Relaxed structures: BaPt3As

Films of BaPt3As were cut with (100) or (110) faces. Each has the bulk's composition, and bare surfaces. Indices refer to the conventional cell of the ordered crystal (Cmcm). The in-plane lattice was held at the bulk's, and all atoms relaxed.

BaPt3As (Cmcm), relaxed in PBEsol:
{"group": "Cmcm", "cell": {"a": 6.366, "b": 10.679, "c": 5.835}, "sites": [["As", "4c", 0, 0.0905, 0.25], ["Ba", "4c", 0, 0.2411, 0.75], ["Pt", "4c", 0, 0.3165, 0.25], ["Pt", "8e", 0.2147, 0.5, 0]]}

The (100) surface of BaPt3As (Cmcm), 12.7 Å film, relaxed in r2SCAN:
40
Lattice="5.9272 0 0 0 10.7635 0 0 0 25.2806" pbc="T T F"
Pt 0 0 6.955
Pt 2.964 0 6.955
Ba 4.445 2.875 7.431
Ba 1.482 7.889 7.431
Pt 1.482 2.099 7.859
As 1.482 4.488 7.917
As 4.445 6.276 7.917
Pt 4.445 8.665 7.859
Pt 0 0 9.528
Pt 2.964 0 9.528
Pt 0 5.382 9.704
Pt 2.964 5.382 9.704
Ba 1.482 2.62 11.015
Pt 4.445 3.444 10.994
Pt 1.482 7.32 10.994
Ba 4.445 8.144 11.015
As 4.445 1.09 11.11
As 1.482 9.673 11.11
Pt 0 5.382 12.464
Pt 2.964 5.382 12.464
Pt 0 0 12.817
Pt 2.964 0 12.817
As 1.482 4.292 14.171
As 4.445 6.472 14.171
Pt 1.482 1.938 14.287
Ba 4.445 2.762 14.265
Ba 1.482 8.001 14.265
Pt 4.445 8.826 14.287
Pt 0 0 15.577
Pt 2.964 0 15.577
Pt 0 5.382 15.753
Pt 2.964 5.382 15.753
As 4.445 0.894 17.364
Pt 4.445 3.283 17.422
Pt 1.482 7.481 17.422
As 1.482 9.869 17.364
Ba 1.482 2.507 17.85
Ba 4.445 8.256 17.85
Pt 0 5.382 18.326
Pt 2.964 5.382 18.326

The (100) surface of BaPt3As (Cmcm), 12.7 Å film, relaxed in PBEsol:
40
Lattice="5.8348 0 0 0 10.6789 0 0 0 25.2806" pbc="T T F"
Pt 0 0 6.871
Pt 2.917 0 6.871
Ba 4.376 2.822 7.496
Ba 1.459 7.856 7.496
Pt 1.459 2.028 7.908
As 1.459 4.416 7.919
As 4.376 6.263 7.919
Pt 4.376 8.651 7.908
Pt 0 0 9.447
Pt 2.917 0 9.447
Pt 0 5.339 9.697
Pt 2.917 5.339 9.697
Pt 4.376 3.407 10.981
Pt 1.459 7.272 10.981
As 4.376 1.043 11.097
Ba 1.459 2.586 11.053
Ba 4.376 8.093 11.053
As 1.459 9.636 11.097
Pt 0 5.339 12.421
Pt 2.917 5.339 12.421
Pt 0 0 12.86
Pt 2.917 0 12.86
Ba 4.376 2.754 14.228
As 1.459 4.296 14.184
As 4.376 6.383 14.184
Ba 1.459 7.925 14.228
Pt 1.459 1.932 14.3
Pt 4.376 8.747 14.3
Pt 0 0 15.583
Pt 2.917 0 15.583
Pt 0 5.339 15.834
Pt 2.917 5.339 15.834
As 4.376 0.923 17.361
Pt 4.376 3.311 17.373
Pt 1.459 7.367 17.373
As 1.459 9.756 17.361
Ba 1.459 2.517 17.784
Ba 4.376 8.162 17.784
Pt 0 5.339 18.409
Pt 2.917 5.339 18.409

The (110) surface of BaPt3As (Cmcm), 10.9 Å film, relaxed in r2SCAN:
20
Lattice="5.9272 0 0 0 6.2586 0 0 0 21.9283" pbc="T T F"
Ba 4.445 0.642 6.514
Pt 1.482 6.018 6.668
Pt 0.048 3.733 6.967
Pt 2.915 3.733 6.967
As 1.482 1.888 7.696
As 4.445 3.787 8.831
Ba 1.482 5.158 9.64
Pt 0.033 1.996 9.75
Pt 2.931 1.996 9.75
Pt 4.445 5.925 9.893
Pt 1.482 3.011 12.035
Pt 2.996 0.681 12.179
Pt 5.894 0.681 12.179
Ba 4.445 3.778 12.288
As 1.482 5.149 13.098
As 4.445 0.789 14.232
Pt 3.012 5.203 14.962
Pt 5.879 5.203 14.962
Pt 4.445 2.918 15.26
Ba 1.482 2.035 15.414

The (110) surface of BaPt3As (Cmcm), 10.9 Å film, relaxed in PBEsol:
20
Lattice="5.8348 0 0 0 6.2162 0 0 0 21.9283" pbc="T T F"
Ba 4.376 0.655 6.581
Pt 1.459 5.996 6.68
Pt 0.026 3.745 6.959
Pt 2.891 3.745 6.959
As 1.459 1.907 7.7
As 4.376 3.778 8.86
Ba 1.459 5.138 9.627
Pt 0.031 1.995 9.761
Pt 2.886 1.995 9.761
Pt 4.376 5.902 9.933
Pt 1.459 2.974 11.996
Pt 2.949 0.664 12.167
Pt 5.804 0.664 12.167
Ba 4.376 3.737 12.301
As 1.459 5.097 13.068
As 4.376 0.752 14.228
Pt 2.943 5.13 14.97
Pt 5.809 5.13 14.97
Pt 4.376 2.879 15.248
Ba 1.459 2.004 15.347
